Relaxed structures: Mn2Sb

A uniaxial stress strained Mn2Sb along [001]. Positive strain is tensile. The atoms and the rest of the lattice relaxed, so that the only stress is the imposed one.

Mn2Sb (P4/nmm), spin-polarized, relaxed in PBE (GPAW):
{"group": "P4/nmm", "origin": 2, "cell": {"a": 3.902, "c": 6.462}, "sites": [["Mn", "2a", 0.25, 0.75, 0], ["Mn", "2c", 0.25, 0.25, 0.7266], ["Sb", "2c", 0.25, 0.25, 0.2989]]}

Mn2Sb (P4/nmm), -1.5% uniaxial strain along [001], spin-polarized, relaxed in PBE (GPAW):
{"group": "P4/nmm", "origin": 2, "cell": {"a": 3.922, "c": 12.732}, "sites": [["Mn", "2a", 0.25, 0.75, 0], ["Mn", "2b", 0.25, 0.75, 0.5], ["Mn", "2c", 0.25, 0.25, 0.3649], ["Mn", "2c", 0.25, 0.25, 0.8649], ["Sb", "2c", 0.25, 0.25, 0.1488], ["Sb", "2c", 0.25, 0.25, 0.6488]]}

Mn2Sb (P4/nmm), +1.5% uniaxial strain along [001], spin-polarized, relaxed in PBE (GPAW):
{"group": "P4/nmm", "origin": 2, "cell": {"a": 3.89, "c": 6.56}, "sites": [["Mn", "2a", 0.25, 0.75, 0], ["Mn", "2c", 0.25, 0.25, 0.7263], ["Sb", "2c", 0.25, 0.25, 0.2998]]}

Mn2Sb (P4/nmm), +3% uniaxial strain along [001], spin-polarized, relaxed in PBE (GPAW):
{"group": "P4/nmm", "origin": 2, "cell": {"a": 3.881, "c": 6.657}, "sites": [["Mn", "2a", 0.25, 0.75, 0], ["Mn", "2c", 0.25, 0.25, 0.7275], ["Sb", "2c", 0.25, 0.25, 0.3004]]}

Mn2Sb (P4/nmm), +3% uniaxial strain along [001], other dimensions held, spin-polarized, relaxed in PBE (GPAW):
{"group": "P4/nmm", "origin": 2, "cell": {"a": 3.902, "c": 6.657}, "sites": [["Mn", "2a", 0.25, 0.75, 0], ["Mn", "2c", 0.25, 0.25, 0.7273], ["Sb", "2c", 0.25, 0.25, 0.2993]]}
